Relaxed structures: Hf4CN3

In Hf4CN3, every Hf atom was replaced by Ti, Zr or Nb. Each began in the structure of Hf4CN3, and the atoms and the lattice relaxed within its symmetry.

Hf4CN3 (Pm-3m), relaxed in PBE (VASP):
{"group": "Pm-3m", "cell": {"a": 4.562}, "sites": [["C", "1b", 0.5, 0.5, 0.5], ["Hf", "1a", 0, 0, 0], ["Hf", "3c", 0, 0.5, 0.5], ["N", "3d", 0, 0, 0.5]]}

Ti4CN3 (Pm-3m), relaxed in PBE (VASP):
{"group": "Pm-3m", "cell": {"a": 4.268}, "sites": [["C", "1b", 0.5, 0.5, 0.5], ["N", "3d", 0, 0, 0.5], ["Ti", "1a", 0, 0, 0], ["Ti", "3c", 0, 0.5, 0.5]]}

Ti4CN3 (Pm-3m), relaxed in r2SCAN (VASP):
{"group": "Pm-3m", "cell": {"a": 4.26}, "sites": [["C", "1b", 0.5, 0.5, 0.5], ["N", "3d", 0, 0, 0.5], ["Ti", "1a", 0, 0, 0], ["Ti", "3c", 0, 0.5, 0.5]]}

Zr4CN3 (Pm-3m), relaxed in PBE (VASP):
{"group": "Pm-3m", "cell": {"a": 4.624}, "sites": [["C", "1b", 0.5, 0.5, 0.5], ["N", "3d", 0, 0, 0.5], ["Zr", "1a", 0, 0, 0], ["Zr", "3c", 0, 0.5, 0.5]]}

Nb4CN3 (Pm-3m), held on the lattice of Hf4CN3, relaxed in PBE (VASP):
{"group": "Pm-3m", "cell": {"a": 4.562}, "sites": [["C", "1b", 0.5, 0.5, 0.5], ["N", "3d", 0, 0, 0.5], ["Nb", "1a", 0, 0, 0], ["Nb", "3c", 0, 0.5, 0.5]]}

Nb4CN3 (Pm-3m), held on the lattice of Hf4CN3, relaxed in r2SCAN (VASP):
{"group": "Pm-3m", "cell": {"a": 4.541}, "sites": [["C", "1b", 0.5, 0.5, 0.5], ["N", "3d", 0, 0, 0.5], ["Nb", "1a", 0, 0, 0], ["Nb", "3c", 0, 0.5, 0.5]]}
